Cubic K2HfNbO6 from first principles

The starting structure is a calculated one from the Alexandria database (agm004935678).

How was it computed?
The geometry is from r2SCAN (our DFT code, 500 eV cutoff) under symmetry constraints. Values from the hybrid HSE06 (our DFT code), PBEsol (our DFT code) and the machine-learned potential MACE-MPA-0 follow a separate relaxation.

Computing times, on virtual CPUs of a shared AMD EPYC server
Method | k-points | One run
r2SCAN (our DFT code) | 7×7×7 | 29 s on 1 CPU
PBEsol (our DFT code) | 7×7×7 | 16 s on 1 CPU
TM (VASP) | 7×7×7 | not given
r2SCAN+rVV10 (our DFT code) | 7×7×7 | 19 s on 1 CPU
HSE06 (our DFT code) | 7×7×7 | 62 s on 6 CPUs
HSE12s (our DFT code) | 7×7×7 | 71 s on 6 CPUs
MACE-MPA-0 | n/a | under 1 s on 1 CPU
One run is the wall time to compute the 10-atom cell from scratch, at fixed geometry with those k-points, plus any analysis of its bands, orbitals and charges, which differs between methods.

HSE06 tends to make a metal's bands too wide and its moments too large, so a GGA is often nearer to measurement. The density of states is a broadened average over interpolated bands, and can be 20% or more from the value at the Fermi level itself.

Where are the atoms?
The crystal is cubic, Fm-3m (No. 225), with a = 8.145 Å. Its sites are O 24e (0, 0, 0.256); K 8c (1/4, 1/4, 1/4); Nb 4b (0, 0, 1/2); Hf 4a (0, 0, 0).

What does the calculation predict?
Property | r2SCAN | HSE06 | PBEsol | MACE-MPA-0
Formation energy (eV/atom) | −2.746 | −2.497 | −2.577 | −2.654
Volume per atom (Å³) | 13.51 | 13.46 | 13.41 | 13.94
Bulk modulus (GPa) | n/a | 172 | 167 | 144
Density of states at E_F (states/eV per atom) | 0.52 | 0.44 | 0.52 | n/a
Shear modulus (GPa) | n/a | 101 | 96 | 81
Debye temperature from elasticity (K) | n/a | 595 | 580 | 537
Highest phonon at Γ (cm⁻¹) | n/a | 864 | 844 | 791

It has no band gap in r2SCAN, and the states at the Fermi level are mainly O p. It has none in HSE06 or HSE12s either.

What is known of its stability?
At 0 K, r2SCAN finds no imaginary vibration in a supercell of 80 atoms.